Relaxed structures: Co4AgSe8

One point defect at a time was put into Co4AgSe8: Ag-on-Co antisite; Se vacancy (3-fold site); Se interstitial. The perfect cell has 26 atoms. Its lattice was held, and the atoms relaxed.

Co4AgSe8 (I-4m2), relaxed in r2SCAN:
{"group": "I-4m2", "cell": {"a": 7.122, "c": 10.072}, "sites": [["Ag", "2a", 0, 0, 0], ["Co", "8i", 0, 0.2448, 0.3775], ["Se", "8i", 0, 0.2236, 0.6118], ["Se", "8i", 0, 0.2844, 0.1421]]}

Co4AgSe8 (started in I-4m2), relaxed in PBEsol:
{"group": "F-43m", "cell": {"a": 9.964}, "sites": [["Ag", "4a", 0, 0, 0], ["Co", "16e", 0.1222, 0.1222, 0.6222], ["Se", "16e", 0.1121, 0.1121, 0.3879], ["Se", "16e", 0.1426, 0.1426, 0.8574]]}

A neutral Ag-on-Co antisite in Co4AgSe8 (I-4m2), 26-atom cell, relaxed in r2SCAN:
26
Lattice="-5.0362 0 5.0362 -5.0362 0 -5.0362 0 -10.0724 0" pbc="T T T"
Se -3.822 -6.197 -3.822
Co -3.818 -3.806 -3.818
Co -6.183 -6.329 -3.706
Se -6.138 -3.992 -3.693
Se -3.695 -1.396 -3.695
Se -6.459 -8.68 -3.565
Se -1.565 -1.248 -1.565
Se -3.809 -3.508 -1.487
Se -8.601 -8.68 -1.423
Se -6.392 -6.52 -1.356
Co -3.912 -1.166 -1.331
Co -6.242 -8.87 -1.205
Ag -1.234 -3.802 -1.234
Se -6.258 -1.14 -1.222
Se -3.891 -8.894 -1.117
Co -8.742 -6.329 -1.147
Se -8.729 -3.992 -1.101
Se -1.017 -6.358 -1.017
Ag -0.085 -10.055 -0.085
Ag -4.957 -5.054 0.08
Se -3.989 -1.088 1.047
Se -6.153 -8.894 1.145
Co -6.368 -1.166 1.124
Co -3.788 -8.823 1.249
Se -6.523 -3.508 1.227
Se -3.537 -6.483 1.5

A neutral Ag-on-Co antisite in Co4AgSe8 (I-4m2), 26-atom cell, relaxed in PBEsol:
26
Lattice="-4.9822 0 4.9822 -4.9822 0 -4.9822 0 -9.9644 0" pbc="T T T"
Se -3.75 -6.113 -3.75
Co -3.765 -3.744 -3.765
Se -3.708 -1.361 -3.708
Co -6.087 -6.279 -3.62
Se -6.065 -3.973 -3.614
Se -6.375 -8.605 -3.492
Se -1.637 -1.188 -1.637
Se -3.778 -3.422 -1.465
Se -8.474 -8.605 -1.393
Se -6.284 -6.528 -1.301
Se -6.294 -1.252 -1.312
Co -3.979 -1.091 -1.346
Co -6.138 -8.93 -1.156
Ag -1.205 -3.745 -1.205
Se -3.808 -8.748 -1.075
Co -8.603 -6.279 -1.105
Se -8.596 -3.973 -1.083
Se -0.965 -6.325 -0.965
Ag -0.155 -9.944 -0.155
Ag -4.892 -4.991 0.09
Co -6.328 -1.091 1.003
Se -3.972 -1.054 1.01
Se -6.057 -8.748 1.174
Se -6.447 -3.422 1.205
Co -3.726 -8.709 1.256
Se -3.466 -6.399 1.516

A neutral Se vacancy (3-fold site) in Co4AgSe8 (I-4m2), 26-atom cell, relaxed in r2SCAN:
25
Lattice="-5.0362 0 5.0362 -5.0362 0 -5.0362 0 -10.0724 0" pbc="T T T"
Ag -5.022 -10.067 -5.022
Se -6.102 -3.964 -3.893
Co -3.771 -3.655 -3.771
Se -3.572 -1.397 -3.572
Se -6.486 -6.487 -1.45
Se -3.579 -3.606 -1.429
Se -1.406 -1.437 -1.406
Co -6.296 -8.867 -1.259
Co -1.218 -3.77 -1.218
Co -3.777 -1.215 -1.208
Se -3.921 -8.942 -1.142
Se -1.095 -6.157 -1.095
Se -8.929 -3.964 -1.066
Se -6.147 -1.132 -1.111
Ag -5.072 -5.01 -0.035
Se -6.178 -8.942 1.115
Se -3.888 -1.147 1.149
Co -3.823 -8.867 1.214
Co -1.395 -6.296 1.23
Co -6.244 -1.215 1.259
Se -1.433 -8.633 1.422
Se -3.649 -6.505 1.387
Se -6.465 -3.606 1.457
Se -3.614 -8.633 3.603
Co -3.806 -6.296 3.641

A neutral Se vacancy (3-fold site) in Co4AgSe8 (I-4m2), 26-atom cell, relaxed in PBEsol:
25
Lattice="-4.9822 0 4.9822 -4.9822 0 -4.9822 0 -9.9644 0" pbc="T T T"
Ag -4.973 -9.956 -4.973
Se -6.055 -3.913 -3.858
Co -3.76 -3.62 -3.76
Se -6.391 -8.527 -3.561
Se -3.53 -1.371 -3.53
Se -8.543 -8.527 -1.409
Se -6.399 -6.426 -1.416
Se -3.551 -3.57 -1.438
Se -1.399 -1.423 -1.399
Co -6.216 -8.784 -1.234
Co -1.218 -3.731 -1.218
Co -3.744 -1.206 -1.197
Se -3.873 -8.853 -1.122
Se -1.059 -6.077 -1.059
Se -8.84 -3.913 -1.072
Se -6.088 -1.135 -1.106
Ag -5.002 -4.947 -0.02
Se -6.104 -8.853 1.11
Se -3.844 -1.151 1.138
Co -3.772 -8.785 1.211
Co -1.379 -6.208 1.231
Co -6.18 -1.206 1.238
Se -3.618 -6.458 1.364
Se -6.42 -3.57 1.432
Co -3.752 -6.208 3.604

A neutral Se interstitial in Co4AgSe8 (I-4m2), 26-atom cell, relaxed in r2SCAN:
27
Lattice="-5.0362 0 5.0362 -5.0362 0 -5.0362 0 -10.0724 0" pbc="T T T"
Se -6.424 -6.439 -1.469
Se -3.566 -3.572 -1.47
Co -6.279 -8.796 -1.321
Co -3.748 -1.27 -1.288
Se -6.14 -1.146 -1.183
Se -3.974 -9.057 -1.062
Ag -4.996 -5.006 -0.04
Se -6.02 -9.055 0.984
Se -9.009 -5.973 0.983
Se -1.104 -3.811 1.104
Se -3.853 -1.146 1.104
Co -3.715 -8.796 1.243
Co -1.241 -6.233 1.241
Co -8.784 -3.687 1.208
Co -6.245 -1.27 1.209
Se -1.389 -8.59 1.389
Se -3.567 -6.439 1.388
Se -6.427 -3.572 1.39
Se -8.602 -1.385 1.391
Se -7.516 -7.516 2.48
Se -3.568 -8.59 3.568
Se -6.427 -1.385 3.566
Co -3.714 -6.233 3.714
Co -6.245 -3.687 3.748
Se -3.853 -3.811 3.853
Se -6.019 -5.973 3.972
Ag -4.997 -10.023 4.997

A neutral Se interstitial in Co4AgSe8 (I-4m2), 26-atom cell, relaxed in PBEsol:
27
Lattice="-4.9822 0 4.9822 -4.9822 0 -4.9822 0 -9.9644 0" pbc="T T T"
Se -6.361 -6.38 -1.457
Se -3.522 -3.543 -1.46
Co -6.209 -8.716 -1.305
Co -3.712 -1.267 -1.27
Se -6.074 -1.145 -1.17
Se -3.936 -8.974 -1.046
Ag -4.943 -4.965 -0.039
Se -5.95 -8.974 0.968
Se -8.918 -5.894 0.968
Se -1.092 -3.759 1.092
Se -3.812 -1.145 1.091
Co -3.677 -8.716 1.226
Co -1.226 -6.152 1.226
Co -8.694 -3.637 1.191
Co -6.173 -1.267 1.191
Se -1.378 -8.488 1.378
Se -3.526 -6.38 1.378
Se -6.363 -3.543 1.381
Se -8.504 -1.36 1.381
Se -7.435 -7.435 2.452
Se -3.525 -8.488 3.525
Se -6.363 -1.36 3.522
Co -3.677 -6.152 3.677
Co -6.173 -3.637 3.712
Se -3.812 -3.759 3.812
Se -5.95 -5.894 3.936
Ag -4.943 -9.902 4.943
